Relaxed structures: YNiBi

One point defect at a time was put into strained YNiBi: Y vacancy; Ni-on-Bi antisite; Y-on-Bi antisite. The perfect cell has 24 atoms. Its lattice was held, and the atoms relaxed.

A neutral Y vacancy in YNiBi (I-4m2), under +2% of biaxial strain in the (001) plane, 24-atom cell, relaxed in PBEsol (VASP):
{"group": "I-4m2", "cell": {"a": 9.217, "c": 12.67}, "sites": [["Bi", "2c", 0, 0.5, 0.25], ["Bi", "2d", 0, 0.5, 0.75], ["Bi", "4e", 0, 0, 0.2412], ["Bi", "8g", 0.2449, 0.2449, 0], ["Ni", "8i", 0, 0.248, 0.6245], ["Ni", "8i", 0, 0.2523, 0.1253], ["Y", "2b", 0, 0, 0.5], ["Y", "4f", 0, 0.5, 0.5016], ["Y", "8h", 0.2488, 0.2512, 0.75]]}

A neutral Ni-on-Bi antisite in YNiBi (I-4m2), under +2% of biaxial strain in the (001) plane, 24-atom cell, spin-polarized, relaxed in PBEsol (VASP):
{"group": "I-4m2", "cell": {"a": 9.217, "c": 12.67}, "sites": [["Bi", "2b", 0, 0, 0.5], ["Bi", "4f", 0, 0.5, 0.0019], ["Bi", "8h", 0.2483, 0.2517, 0.25], ["Ni", "2a", 0, 0, 0], ["Ni", "8i", 0, 0.2499, 0.3743], ["Ni", "8i", 0, 0.2506, 0.8757], ["Y", "2c", 0, 0.5, 0.25], ["Y", "2d", 0, 0.5, 0.75], ["Y", "4e", 0, 0, 0.2407], ["Y", "8g", 0.2443, 0.2443, 0]]}

A neutral Y-on-Bi antisite in YNiBi (I-4m2), under +2% of biaxial strain in the (001) plane, 24-atom cell, spin-polarized, relaxed in PBEsol (VASP):
{"group": "I-4m2", "cell": {"a": 9.217, "c": 12.67}, "sites": [["Bi", "2b", 0, 0, 0.5], ["Bi", "4f", 0, 0.5, 0.0006], ["Bi", "8h", 0.2489, 0.2511, 0.25], ["Ni", "8i", 0, 0.2453, 0.8774], ["Ni", "8i", 0, 0.251, 0.3744], ["Y", "2a", 0, 0, 0], ["Y", "2c", 0, 0.5, 0.25], ["Y", "2d", 0, 0.5, 0.75], ["Y", "4e", 0, 0, 0.2546], ["Y", "8g", 0.2447, 0.2447, 0.5]]}
